Relaxed structures: Cd8SeTe7

One point defect at a time was put into Cd8SeTe7: Te vacancy (site 4 of 7); Te vacancy (site 7 of 7). The perfect cell has 48 atoms. Its lattice was held, and the atoms relaxed.

Cd8SeTe7 (R3m), relaxed in HSE06:
{"group": "R3m", "cell": {"a": 4.606, "c": 90.195}, "sites": [["Cd", "3a", 0, 0, 0.0009], ["Cd", "3a", 0, 0, 0.1229], ["Cd", "3a", 0, 0, 0.2497], ["Cd", "3a", 0, 0, 0.3765], ["Cd", "3a", 0, 0, 0.4986], ["Cd", "3a", 0, 0, 0.6253], ["Cd", "3a", 0, 0, 0.752], ["Cd", "3a", 0, 0, 0.8741], ["Se", "3a", 0, 0, 0.7816], ["Te", "3a", 0, 0, 0.0324], ["Te", "3a", 0, 0, 0.1545], ["Te", "3a", 0, 0, 0.2812], ["Te", "3a", 0, 0, 0.4079], ["Te", "3a", 0, 0, 0.53], ["Te", "3a", 0, 0, 0.6568], ["Te", "3a", 0, 0, 0.9056]]}

A neutral Te vacancy (site 4 of 7) in Cd8SeTe7 (R3m), 48-atom cell, relaxed in HSE06:
47
Lattice="-6.9086 -3.9887 0 0 -7.9774 0 2.3029 1.3296 30.065" pbc="T T T"
Cd -4.64 -8 0.046
Cd -0.038 -7.992 0.034
Cd -2.332 -4.018 0.034
Te -4.581 -7.966 2.905
Te 0.026 -7.959 2.898
Te -2.271 -3.98 2.898
Cd -4.575 -5.3 3.912
Cd 0.033 -5.302 3.934
Cd -2.269 -1.316 3.912
Te -4.513 -5.271 6.773
Te 0.101 -5.263 6.797
Te -2.213 -1.277 6.773
Cd -2.203 -6.593 7.792
Cd -4.499 -2.618 7.803
Cd 0.092 -2.591 7.803
Se -2.175 -6.577 10.476
Se -4.432 -2.603 10.487
Se 0.138 -2.542 10.487
Cd -4.498 -7.918 11.208
Cd 0.147 -7.832 11.284
Cd -2.101 -3.938 11.284
Te -4.477 -7.906 14.06
Te 0.201 -7.722 14.166
Te -1.979 -3.947 14.166
Cd -2.111 -9.181 14.924
Cd -4.398 -5.219 14.924
Cd 0.303 -5.146 15.604
Te -4.788 -5.245 17.74
Te -2.329 -1.529 17.74
Cd -5.112 -10.181 18.275
Cd 0.144 -3.33 18.275
Cd -2.901 -6.996 18.832
Te -4.807 -10.658 21.209
Te -0.117 -2.827 21.209
Te -2.462 -6.742 21.555
Cd -2.477 -3.975 22.276
Cd -0.073 -0.162 22.276
Cd -4.833 -8.111 22.462
Te -2.413 -4.03 25.163
Te -0.089 -0.079 25.163
Te -4.712 -8.042 25.284
Cd -4.697 -5.351 26.231
Cd -0.13 -5.396 26.202
Cd -2.374 -1.396 26.231
Te -4.641 -5.338 29.09
Te -0.048 -5.349 29.071
Te -2.335 -1.354 29.09

A neutral Te vacancy (site 4 of 7) in Cd8SeTe7 (R3m), 48-atom cell, relaxed in PBEsol:
47
Lattice="-6.8335 -3.9453 0 0 -7.8907 0 2.2778 1.3151 29.7148" pbc="T T T"
Cd -4.583 -7.909 0.045
Cd -0.032 -7.899 0.029
Cd -2.299 -3.973 0.029
Te -4.53 -7.879 2.873
Te 0.027 -7.869 2.863
Te -2.243 -3.937 2.863
Cd -4.525 -5.241 3.871
Cd 0.032 -5.245 3.901
Cd -2.243 -1.302 3.871
Te -4.468 -5.216 6.701
Te 0.097 -5.208 6.733
Te -2.193 -1.266 6.701
Cd -2.186 -6.525 7.716
Cd -4.452 -2.594 7.727
Cd 0.086 -2.563 7.727
Se -2.16 -6.51 10.375
Se -4.381 -2.58 10.387
Se 0.133 -2.509 10.387
Cd -4.456 -7.836 11.092
Cd 0.141 -7.746 11.17
Cd -2.079 -3.9 11.17
Te -4.437 -7.825 13.918
Te 0.21 -7.613 14.026
Te -1.93 -3.907 14.026
Cd -2.077 -9.073 14.758
Cd -4.338 -5.158 14.758
Cd 0.306 -5.086 15.495
Te -4.769 -5.178 17.541
Te -2.311 -1.545 17.541
Cd -5.094 -10.045 18.022
Cd 0.145 -3.339 18.022
Cd -2.904 -6.94 18.614
Te -4.757 -10.537 20.918
Te -0.112 -2.801 20.918
Te -2.434 -6.669 21.311
Cd -2.451 -3.92 21.987
Cd -0.062 -0.167 21.987
Cd -4.785 -8.026 22.186
Te -2.382 -3.978 24.843
Te -0.078 -0.078 24.843
Te -4.655 -7.951 24.98
Cd -4.636 -5.287 25.913
Cd -0.127 -5.337 25.878
Cd -2.338 -1.376 25.913
Te -4.582 -5.275 28.742
Te -0.043 -5.288 28.718
Te -2.301 -1.335 28.742

A neutral Te vacancy (site 4 of 7) in Cd8SeTe7 (R3m), 48-atom cell, relaxed in r2SCAN:
47
Lattice="-6.9029 -3.9854 0 0 -7.9708 0 2.301 1.3285 30.0253" pbc="T T T"
Cd -4.634 -7.992 0.049
Cd -0.037 -7.983 0.034
Cd -2.328 -4.016 0.034
Te -4.577 -7.959 2.905
Te 0.027 -7.95 2.897
Te -2.267 -3.976 2.897
Cd -4.571 -5.295 3.913
Cd 0.033 -5.298 3.941
Cd -2.267 -1.315 3.913
Te -4.509 -5.267 6.773
Te 0.102 -5.258 6.802
Te -2.211 -1.276 6.773
Cd -2.203 -6.589 7.794
Cd -4.493 -2.617 7.806
Cd 0.091 -2.587 7.806
Se -2.176 -6.573 10.475
Se -4.423 -2.604 10.486
Se 0.138 -2.533 10.486
Cd -4.497 -7.913 11.196
Cd 0.147 -7.822 11.276
Cd -2.096 -3.937 11.276
Te -4.481 -7.904 14.047
Te 0.205 -7.7 14.156
Te -1.961 -3.947 14.156
Cd -2.104 -9.169 14.898
Cd -4.389 -5.213 14.898
Cd 0.307 -5.14 15.637
Te -4.795 -5.24 17.714
Te -2.331 -1.537 17.714
Cd -5.133 -10.153 18.222
Cd 0.148 -3.358 18.222
Cd -2.911 -6.997 18.803
Te -4.807 -10.647 21.156
Te -0.116 -2.829 21.156
Te -2.459 -6.737 21.525
Cd -2.478 -3.965 22.229
Cd -0.068 -0.168 22.229
Cd -4.834 -8.108 22.424
Te -2.411 -4.023 25.115
Te -0.085 -0.08 25.115
Te -4.707 -8.035 25.245
Cd -0.132 -5.393 26.158
Cd -4.69 -5.344 26.191
Cd -2.369 -1.394 26.191
Te -4.634 -5.332 29.049
Te -0.048 -5.344 29.027
Te -2.33 -1.352 29.049

A neutral Te vacancy (site 7 of 7) in Cd8SeTe7 (R3m), 48-atom cell, relaxed in HSE06:
47
Lattice="-6.9086 -3.9887 0 0 -7.9774 0 2.3029 1.3296 30.065" pbc="T T T"
Cd -5.201 -8.321 0.208
Te -0.199 -7.995 2.587
Te -2.418 -4.152 2.587
Te -4.762 -8.068 2.931
Cd -4.778 -5.301 3.654
Cd -2.374 -1.487 3.654
Cd -0.224 -5.448 3.839
Te -4.71 -5.355 6.539
Te -2.387 -1.402 6.539
Te -0.101 -5.377 6.66
Cd -2.426 -6.719 7.581
Cd -4.672 -2.72 7.605
Cd -0.086 -2.686 7.605
Se -2.358 -6.68 10.27
Se -4.644 -2.686 10.286
Se -0.042 -2.679 10.286
Cd -4.647 -8.001 11.063
Cd -0.043 -7.996 11.056
Cd -2.34 -4.017 11.056
Te -4.588 -7.967 13.93
Te 0.018 -7.961 13.926
Te -2.279 -3.981 13.926
Cd -4.583 -5.303 14.936
Cd -2.278 -1.318 14.936
Cd 0.026 -5.304 14.956
Te -2.224 -9.258 17.798
Te -4.524 -5.274 17.798
Te 0.091 -5.266 17.82
Cd -2.213 -6.596 18.814
Cd -4.511 -2.621 18.828
Cd 0.081 -2.596 18.828
Te -2.174 -6.573 21.677
Te -4.423 -2.61 21.691
Te 0.134 -2.526 21.691
Cd -4.499 -7.916 22.639
Cd 0.148 -7.823 22.738
Cd -2.095 -3.937 22.738
Te -4.478 -7.904 25.491
Te 0.201 -7.717 25.609
Te -1.977 -3.945 25.609
Cd -2.114 -9.177 26.364
Cd -4.398 -5.22 26.364
Cd 0.308 -5.14 27.051
Te -2.327 -1.523 29.182
Te 2.123 -1.254 29.182
Cd 1.799 -6.187 29.72
Cd 0.147 -3.326 29.72

A neutral Te vacancy (site 7 of 7) in Cd8SeTe7 (R3m), 48-atom cell, relaxed in PBEsol:
47
Lattice="-6.8335 -3.9453 0 0 -7.8907 0 2.2778 1.3151 29.7148" pbc="T T T"
Cd -5.179 -8.251 0.207
Te -0.197 -7.902 2.516
Te -2.386 -4.11 2.516
Te -4.709 -7.979 2.903
Cd -4.725 -5.232 3.585
Cd -2.338 -1.476 3.585
Cd -0.225 -5.391 3.781
Te -4.657 -5.291 6.438
Te -2.355 -1.388 6.438
Te -0.097 -5.317 6.574
Cd -2.402 -6.647 7.473
Cd -4.615 -2.688 7.505
Cd -0.079 -2.652 7.505
Se -2.332 -6.607 10.139
Se -4.589 -2.655 10.162
Se -0.038 -2.647 10.162
Cd -4.595 -7.913 10.925
Cd -0.042 -7.905 10.915
Cd -2.311 -3.975 10.915
Te -4.539 -7.881 13.766
Te 0.019 -7.871 13.76
Te -2.252 -3.939 13.76
Cd -4.533 -5.244 14.763
Cd 0.026 -5.246 14.793
Cd -2.252 -1.304 14.763
Te -2.202 -9.159 17.595
Te -4.477 -5.219 17.595
Te 0.089 -5.209 17.626
Cd -2.194 -6.527 18.607
Cd -4.462 -2.596 18.624
Cd 0.076 -2.566 18.624
Te -2.158 -6.506 21.439
Te -4.368 -2.588 21.456
Te 0.13 -2.488 21.456
Cd -4.46 -7.835 22.394
Cd 0.145 -7.728 22.498
Cd -2.064 -3.901 22.498
Te -4.438 -7.823 25.215
Te 0.21 -7.606 25.338
Te -1.926 -3.906 25.338
Cd -2.08 -9.069 26.063
Cd -4.338 -5.157 26.063
Cd 0.315 -5.078 26.816
Te -2.306 -1.54 28.848
Te 2.069 -1.227 28.848
Cd 1.746 -6.097 29.337
Cd 0.148 -3.33 29.337

A neutral Te vacancy (site 7 of 7) in Cd8SeTe7 (R3m), 48-atom cell, relaxed in r2SCAN:
47
Lattice="-6.9029 -3.9854 0 0 -7.9708 0 2.301 1.3285 30.0253" pbc="T T T"
Cd -5.211 -8.322 0.211
Te -0.201 -7.985 2.566
Te -2.414 -4.153 2.566
Te -4.758 -8.061 2.932
Cd -4.776 -5.29 3.638
Cd -2.367 -1.491 3.638
Cd -0.229 -5.446 3.835
Te -4.705 -5.347 6.522
Te -2.381 -1.401 6.522
Te -0.1 -5.372 6.655
Cd -2.427 -6.715 7.566
Cd -4.663 -2.717 7.594
Cd -0.083 -2.68 7.594
Se -2.356 -6.674 10.252
Se -4.638 -2.683 10.272
Se -0.04 -2.675 10.272
Cd -4.643 -7.995 11.039
Cd -0.043 -7.986 11.03
Cd -2.336 -4.015 11.03
Te -4.585 -7.961 13.905
Te 0.019 -7.952 13.9
Te -2.276 -3.978 13.9
Cd -4.579 -5.298 14.912
Cd 0.026 -5.299 14.939
Cd -2.276 -1.317 14.912
Te -2.223 -9.251 17.772
Te -4.521 -5.271 17.772
Te 0.092 -5.261 17.8
Cd -2.213 -6.592 18.793
Cd -4.506 -2.621 18.809
Cd 0.079 -2.592 18.809
Te -2.174 -6.569 21.654
Te -4.414 -2.612 21.67
Te 0.133 -2.517 21.67
Cd -4.499 -7.912 22.616
Cd 0.149 -7.809 22.723
Cd -2.087 -3.937 22.723
Te -4.483 -7.902 25.466
Te 0.205 -7.695 25.591
Te -1.96 -3.946 25.591
Cd -2.108 -9.165 26.327
Cd -4.389 -5.214 26.327
Cd 0.313 -5.133 27.078
Te -2.328 -1.532 29.146
Te 2.112 -1.25 29.146
Cd 1.775 -6.163 29.659
Cd 0.152 -3.352 29.659
